Relaxed structures: LiCa4B3N6

One point defect at a time was put into LiCa4B3N6: B vacancy; H interstitial. The perfect cell has 28 atoms. Its lattice was held, and the atoms relaxed.

LiCa4B3N6 (Im-3m), relaxed in r2SCAN (VASP):
{"group": "Im-3m", "cell": {"a": 7.096}, "sites": [["B", "6b", 0, 0, 0.5], ["Ca", "8c", 0.25, 0.25, 0.25], ["Li", "2a", 0, 0, 0], ["N", "12e", 0, 0, 0.3122]]}

A neutral B vacancy in LiCa4B3N6 (Im-3m), 28-atom cell, spin-polarized, relaxed in r2SCAN (VASP):
{"group": "P4/mmm", "cell": {"a": 7.096, "c": 7.096}, "sites": [["B", "1c", 0.5, 0.5, 0], ["B", "2e", 0, 0.5, 0.5], ["B", "2f", 0, 0.5, 0], ["Ca", "8r", 0.2491, 0.2491, 0.2585], ["Li", "1a", 0, 0, 0], ["Li", "1d", 0.5, 0.5, 0.5], ["N", "2g", 0, 0, 0.4005], ["N", "2h", 0.5, 0.5, 0.1883], ["N", "4l", 0, 0.3108, 0], ["N", "4o", 0.1877, 0.5, 0.5]]}

A neutral B vacancy in LiCa4B3N6 (Im-3m), 28-atom cell, spin-polarized, relaxed in PBEsol (VASP):
{"group": "P4/mmm", "cell": {"a": 7.045, "c": 7.045}, "sites": [["B", "1c", 0.5, 0.5, 0], ["B", "2e", 0, 0.5, 0.5], ["B", "2f", 0, 0.5, 0], ["Ca", "8r", 0.2494, 0.2494, 0.2582], ["Li", "1a", 0, 0, 0], ["Li", "1d", 0.5, 0.5, 0.5], ["N", "2g", 0, 0, 0.4011], ["N", "2h", 0.5, 0.5, 0.1905], ["N", "4l", 0, 0.3085, 0], ["N", "4o", 0.19, 0.5, 0.5]]}

A neutral H interstitial in LiCa4B3N6 (Im-3m), 28-atom cell, spin-polarized, relaxed in PBEsol (VASP):
29
Lattice="0 0 7.0453 -7.0453 0 0 0 -7.0453 0" pbc="T T T"
N -3.321 -3.519 1.247
Ca -5.357 -5.355 1.64
Ca -5.356 -1.685 1.641
Ca -1.731 -5.302 1.728
Ca -1.73 -1.737 1.728
H -4.03 -3.522 1.999
N -7.029 -7.043 2.145
N -5.63 -3.52 3.349
B -6.973 -3.52 3.431
B -7.038 -7.043 3.487
B -3.518 -7.042 3.466
N -3.517 -5.699 3.461
N -1.265 -3.52 3.521
N -3.518 -1.34 3.462
Li -3.408 -3.52 3.722
N -0.006 -7.042 4.821
Ca -5.289 -5.261 5.24
Ca -5.289 -1.778 5.24
Ca -1.757 -5.279 5.278
Ca -1.757 -1.76 5.278
N -3.434 -3.519 5.69
Li -0.039 -7.043 6.946
N -4.881 -7.043 6.962
B -3.54 -7.043 6.993
N -2.204 -7.042 7.023
N -0.067 -4.863 7.001
B -3.849 -3.523 6.978
B -0.01 -3.52 7.007
N -0.066 -2.178 7.001
